ZrSi3CGe3 (R3m)

ZrSi3CGe3 was derived from SnSi3CGe3 (R3m; itself made from SiGe by substitution) by replacing Sn by Zr.

VASP relaxed the cell in r2SCAN, with PBE PAW potentials (C, Si, Ge_d, Zr_sv), a 520 eV cutoff, Gaussian smearing of 0.1 eV. A copy was also relaxed with PBE (GPAW) and the machine-learned potential PET-OMat-S.

Computing times, on virtual CPUs of a shared server
Method | k-points | One run
r2SCAN (VASP) | 7×7×7 | not given
r2SCAN (GPAW) | 7×7×7 | 1.8 min on 4 CPUs
PBE (GPAW) | 7×7×7 | 1.9 min on 2 CPUs
PET-OMat-S | n/a | under 1 s on 1 CPU
One run is the wall time to compute the 8-atom cell from scratch, at fixed geometry with those k-points, plus any analysis of its bands, orbitals and charges, which differs between methods.

A machine-learned potential finds that this structure, once disturbed, distorts and gains at least 74 meV per atom. The density of states is a broadened average over interpolated bands, and can be 20% or more from the value at the Fermi level itself. The formation energy's elemental references include diamond-cubic C.

The crystal is trigonal (R3m). Its primitive cell in fractional coordinates:
a, b, c = 5.356, 5.356, 5.356 Å; α, β, γ = 82.7°, 82.7°, 82.7°
C 0.2796 0.2796 0.2796
Si 0.4755 0.4755 0.0356
Si 0.4755 0.0356 0.4755
Si 0.0356 0.4755 0.4755
Ge 0.7341 0.7341 0.2082
Ge 0.7341 0.2082 0.7341
Ge 0.2082 0.7341 0.7341
Zr 0.0574 0.0574 0.0574

At 0 K, PET-OMat-S finds it unstable, with imaginary vibration at the zone centre (down to 58i cm⁻¹). In r2SCAN it is unstable against its elements.

Formation energy (eV/atom): r2SCAN gives 0.170, PBE gives 0.189, PET-OMat-S gives 0.195
Volume per atom (Å³): r2SCAN gives 18.77, PBE gives 19.04, PET-OMat-S gives 19.01
Density of states at E_F (states/eV per atom): r2SCAN gives 0.16, PBE gives 0.32

It has no band gap in r2SCAN.